Relaxed structures: GaBAs2

In GaBAs2, every As atom was replaced by P or Sb. Each began in the structure of GaBAs2, and the atoms and the lattice relaxed within its symmetry.

GaBAs2 (P-4m2), relaxed in LDA (GPAW):
{"group": "P-4m2", "cell": {"a": 3.625, "c": 5.329}, "sites": [["As", "2g", 0, 0.5, 0.2888], ["B", "1c", 0.5, 0.5, 0.5], ["Ga", "1a", 0, 0, 0]]}

GaBAs2 (P-4m2), relaxed in LAK (VASP):
{"group": "P-4m2", "cell": {"a": 3.704, "c": 5.438}, "sites": [["As", "2g", 0, 0.5, 0.2867], ["B", "1c", 0.5, 0.5, 0.5], ["Ga", "1a", 0, 0, 0]]}

GaBP2 (P-4m2), relaxed in LAK (VASP):
{"group": "P-4m2", "cell": {"a": 3.52, "c": 5.197}, "sites": [["B", "1c", 0.5, 0.5, 0.5], ["Ga", "1a", 0, 0, 0], ["P", "2g", 0, 0.5, 0.2899]]}

GaBSb2 (P-4m2), relaxed in LDA (GPAW):
{"group": "P-4m2", "cell": {"a": 3.926, "c": 5.738}, "sites": [["B", "1c", 0.5, 0.5, 0.5], ["Ga", "1a", 0, 0, 0], ["Sb", "2g", 0, 0.5, 0.2849]]}

GaBSb2 (P-4m2), relaxed in LAK (VASP):
{"group": "P-4m2", "cell": {"a": 4.062, "c": 5.913}, "sites": [["B", "1c", 0.5, 0.5, 0.5], ["Ga", "1a", 0, 0, 0], ["Sb", "2g", 0, 0.5, 0.283]]}

GaBP2 (P-4m2), held on the lattice of GaBAs2, relaxed in PBEsol (VASP):
{"group": "P-4m2", "cell": {"a": 3.65, "c": 5.354}, "sites": [["B", "1c", 0.5, 0.5, 0.5], ["Ga", "1a", 0, 0, 0], ["P", "2g", 0, 0.5, 0.2887]]}

GaBP2 (P-4m2), held on the lattice of GaBAs2, relaxed in LDA (GPAW):
{"group": "P-4m2", "cell": {"a": 3.625, "c": 5.329}, "sites": [["B", "1c", 0.5, 0.5, 0.5], ["Ga", "1a", 0, 0, 0], ["P", "2g", 0, 0.5, 0.2905]]}

GaBP2 (P-4m2), held on the lattice of GaBAs2, relaxed in LAK (VASP):
{"group": "P-4m2", "cell": {"a": 3.704, "c": 5.438}, "sites": [["B", "1c", 0.5, 0.5, 0.5], ["Ga", "1a", 0, 0, 0], ["P", "2g", 0, 0.5, 0.2873]]}
